Relaxed structures: TiB2

In TiB2, a fraction x of the Ti atoms was replaced by Nb. Every composition used one cell of 9 atoms with 3 of these sites, and the atoms and the lattice relaxed.

Ti2NbB6 (R-3m), relaxed in PBE (VASP):
{"group": "R-3m", "cell": {"a": 5.306, "c": 9.802}, "sites": [["B", "18g", 0, 0.3314, 0.5], ["Nb", "3a", 0, 0, 0], ["Ti", "6c", 0, 0, 0.3327]]}
